Relaxed structures: Ti4IrNi3Si4

In Ti4IrNi3Si4, every Ir atom was replaced by Co, Ru, Pd or Pt. Each began in the structure of Ti4IrNi3Si4, and the atoms and the lattice relaxed within its symmetry.

Ti4PdNi3Si4 (Pm), relaxed in PBEsol:
{"group": "Pm", "cell": {"a": 6.147, "b": 3.653, "c": 7.063, "beta": 90.46}, "sites": [["Ni", "1a", 0.8578, 0, 0.5593], ["Ni", "1b", 0.1369, 0.5, 0.4429], ["Ni", "1b", 0.6463, 0.5, 0.0615], ["Pd", "1a", 0.3573, 0, 0.9377], ["Si", "1a", 0.231, 0, 0.6124], ["Si", "1a", 0.7427, 0, 0.8757], ["Si", "1b", 0.2597, 0.5, 0.1367], ["Si", "1b", 0.7663, 0.5, 0.3766], ["Ti", "1a", 0.4794, 0, 0.3213], ["Ti", "1a", 0.9714, 0, 0.184], ["Ti", "1b", 0.0238, 0.5, 0.8185], ["Ti", "1b", 0.5273, 0.5, 0.6735]]}

Ti4PtNi3Si4 (Pm), relaxed in PBEsol:
{"group": "Pm", "cell": {"a": 6.151, "b": 3.661, "c": 7.058, "beta": 90.39}, "sites": [["Ni", "1a", 0.858, 0, 0.5591], ["Ni", "1b", 0.1373, 0.5, 0.4429], ["Ni", "1b", 0.6469, 0.5, 0.0617], ["Pt", "1a", 0.357, 0, 0.9378], ["Si", "1a", 0.2303, 0, 0.6115], ["Si", "1a", 0.7428, 0, 0.8744], ["Si", "1b", 0.2591, 0.5, 0.1379], ["Si", "1b", 0.7667, 0.5, 0.3768], ["Ti", "1a", 0.4806, 0, 0.3213], ["Ti", "1a", 0.9704, 0, 0.1827], ["Ti", "1b", 0.0248, 0.5, 0.82], ["Ti", "1b", 0.5262, 0.5, 0.6739]]}
